Relaxed structures: Bi8SeS5Te6

In Bi8SeS5Te6, every Bi atom was replaced by Sc, As or Sb. Each began in the structure of Bi8SeS5Te6, and the atoms and the lattice relaxed within its symmetry.

Bi8SeS5Te6 (Pm), relaxed in r2SCAN+D3(BJ) (VASP):
{"group": "Pm", "cell": {"a": 7.281, "b": 4.203, "c": 20.105, "beta": 96.98}, "sites": [["Bi", "1a", 0.0005, 0, 0.9993], ["Bi", "1a", 0.3915, 0, 0.176], ["Bi", "1a", 0.504, 0, 0.514], ["Bi", "1a", 0.8918, 0, 0.6912], ["Bi", "1b", 0.0054, 0.5, 0.514], ["Bi", "1b", 0.3998, 0.5, 0.6907], ["Bi", "1b", 0.5014, 0.5, 0.0005], ["Bi", "1b", 0.8921, 0.5, 0.1761], ["S", "1a", 0.2038, 0, 0.6036], ["S", "1a", 0.5878, 0, 0.7583], ["S", "1a", 0.6974, 0, 0.0892], ["S", "1b", 0.1959, 0.5, 0.089], ["S", "1b", 0.6983, 0.5, 0.6023], ["Se", "1b", 0.0866, 0.5, 0.7666], ["Te", "1a", 0.0891, 0, 0.2664], ["Te", "1a", 0.3058, 0, 0.9106], ["Te", "1a", 0.8084, 0, 0.424], ["Te", "1b", 0.3069, 0.5, 0.4237], ["Te", "1b", 0.5887, 0.5, 0.2663], ["Te", "1b", 0.8021, 0.5, 0.91]]}

Sc8SeS5Te6 (Pm), relaxed in rev-vdW-DF2 (VASP):
{"group": "Pm", "cell": {"a": 6.658, "b": 3.839, "c": 19.214, "beta": 96.62}, "sites": [["S", "1a", 0.2004, 0, 0.6009], ["S", "1a", 0.5832, 0, 0.749], ["S", "1a", 0.6967, 0, 0.09], ["S", "1b", 0.1963, 0.5, 0.0899], ["S", "1b", 0.7004, 0.5, 0.6001], ["Sc", "1a", 0.0026, 0, 0.0079], ["Sc", "1a", 0.3901, 0, 0.1715], ["Sc", "1a", 0.5054, 0, 0.5183], ["Sc", "1a", 0.8909, 0, 0.686], ["Sc", "1b", 0.0072, 0.5, 0.5186], ["Sc", "1b", 0.4002, 0.5, 0.6872], ["Sc", "1b", 0.503, 0.5, 0.0084], ["Sc", "1b", 0.8902, 0.5, 0.1715], ["Se", "1b", 0.0859, 0.5, 0.7577], ["Te", "1a", 0.0876, 0, 0.2628], ["Te", "1a", 0.3061, 0, 0.9172], ["Te", "1a", 0.8095, 0, 0.4278], ["Te", "1b", 0.3093, 0.5, 0.4274], ["Te", "1b", 0.5876, 0.5, 0.2628], ["Te", "1b", 0.8046, 0.5, 0.9167]]}

As8SeS5Te6 (Pm), relaxed in rev-vdW-DF2 (VASP):
{"group": "Pm", "cell": {"a": 6.753, "b": 3.875, "c": 18.976, "beta": 97.17}, "sites": [["As", "1a", 0.3866, 0, 0.1712], ["As", "1a", 0.5014, 0, 0.5218], ["As", "1a", 0.8928, 0, 0.6952], ["As", "1a", 0.9932, 0, 0.003], ["As", "1b", 0.0113, 0.5, 0.512], ["As", "1b", 0.4197, 0.5, 0.6812], ["As", "1b", 0.497, 0.5, 0.0042], ["As", "1b", 0.8897, 0.5, 0.1708], ["S", "1a", 0.2254, 0, 0.6028], ["S", "1a", 0.6031, 0, 0.7553], ["S", "1a", 0.6927, 0, 0.0884], ["S", "1b", 0.1904, 0.5, 0.0889], ["S", "1b", 0.6871, 0.5, 0.6039], ["Se", "1b", 0.0808, 0.5, 0.7665], ["Te", "1a", 0.0866, 0, 0.2598], ["Te", "1a", 0.2992, 0, 0.9156], ["Te", "1a", 0.8081, 0, 0.4275], ["Te", "1b", 0.3117, 0.5, 0.4283], ["Te", "1b", 0.5864, 0.5, 0.2601], ["Te", "1b", 0.7938, 0.5, 0.9153]]}

Sb8SeS5Te6 (Pm), relaxed in rev-vdW-DF2 (VASP):
{"group": "Pm", "cell": {"a": 7.148, "b": 4.124, "c": 19.504, "beta": 97.11}, "sites": [["S", "1a", 0.2104, 0, 0.6039], ["S", "1a", 0.5946, 0, 0.7604], ["S", "1a", 0.6958, 0, 0.0887], ["S", "1b", 0.1946, 0.5, 0.0886], ["S", "1b", 0.6945, 0.5, 0.6029], ["Sb", "1a", 0.3907, 0, 0.1749], ["Sb", "1a", 0.5039, 0, 0.5159], ["Sb", "1a", 0.8921, 0, 0.6919], ["Sb", "1a", 0.9979, 0, 0.9993], ["Sb", "1b", 0.0071, 0.5, 0.5144], ["Sb", "1b", 0.4045, 0.5, 0.6894], ["Sb", "1b", 0.4993, 0.5, 0.0008], ["Sb", "1b", 0.8915, 0.5, 0.1748], ["Se", "1b", 0.0853, 0.5, 0.7697], ["Te", "1a", 0.0892, 0, 0.2677], ["Te", "1a", 0.3033, 0, 0.9081], ["Te", "1a", 0.8087, 0, 0.4225], ["Te", "1b", 0.3065, 0.5, 0.422], ["Te", "1b", 0.5893, 0.5, 0.2679], ["Te", "1b", 0.7983, 0.5, 0.9077]]}
